Computed properties of Y3Sc4GaN8 (Pmmm)

This crystal was derived from Y3Sc4InN8 (Pmmm; itself made from ScN by substitution) by replacing In by Ga.

Structure relaxed by PBEsol in a DFT program. Also run on that structure: the hybrid HSE06. Relaxed separately: the machine-learned potential PET-OMat-S.

Computing times, on virtual CPUs of a shared Intel Xeon (Granite Rapids) server
Method | k-points | One run
PBEsol | 8×4×3 | 69 s on 1 CPU
r2SCAN+D3(BJ) | 8×4×3 | 64 s on 1 CPU
HSE06 | 5×2×2 | 3.6 min on 2 CPUs
PET-OMat-S | n/a | under 1 s on 1 CPU
One run is the wall time to compute the 16-atom cell from scratch, at fixed geometry with those k-points, plus any analysis of its bands, orbitals and charges, which differs between methods.

data_Y3Sc4GaN8
_symmetry_space_group_name_H-M 'Pmmm'
_symmetry_Int_Tables_number 47
_cell_length_a 3.264
_cell_length_b 6.493
_cell_length_c 9.226
_cell_angle_alpha 90
_cell_angle_beta 90
_cell_angle_gamma 90
loop_
_atom_site_label
_atom_site_fract_x
_atom_site_fract_y
_atom_site_fract_z
N1 0 0.2657 0.5
N2 0.5 0 0.2533
N3 0.5 0.5 0.2584
N4 0 0.2514 0
Sc1 0 0.2557 0.2566
Y1 0.5 0 0.5
Y2 0.5 0 0
Y3 0.5 0.5 0
Ga1 0.5 0.5 0.5

Y has 6 N at 2.28 to 2.38 Å; Sc has 6 N at 2.25 to 2.37 Å; Ga has 6 N at 2.23 Å.

Property | Method and value
Band gap (eV) | PBEsol gives 0.08, HSE06 gives 1.14
Formation energy (eV/atom) | PBEsol gives −1.641, PET-OMat-S gives −1.569
Volume per atom (Å³) | PBEsol gives 12.22, PET-OMat-S gives 12.61
Bulk modulus (GPa) | PBEsol gives 191, PET-OMat-S gives 172
Shear modulus (GPa) | PBEsol gives 127, PET-OMat-S gives 115
Highest TO phonon at Γ (cm⁻¹) | PBEsol gives 673, PET-OMat-S gives 655

The PBEsol gap is so narrow that the bands may be crossed or inverted.

At 0 K, PBEsol finds it unstable, with imaginary vibration at the zone centre (down to 92i cm⁻¹), though r2SCAN+D3(BJ) in a DFT program finds no imaginary vibration at the zone centre.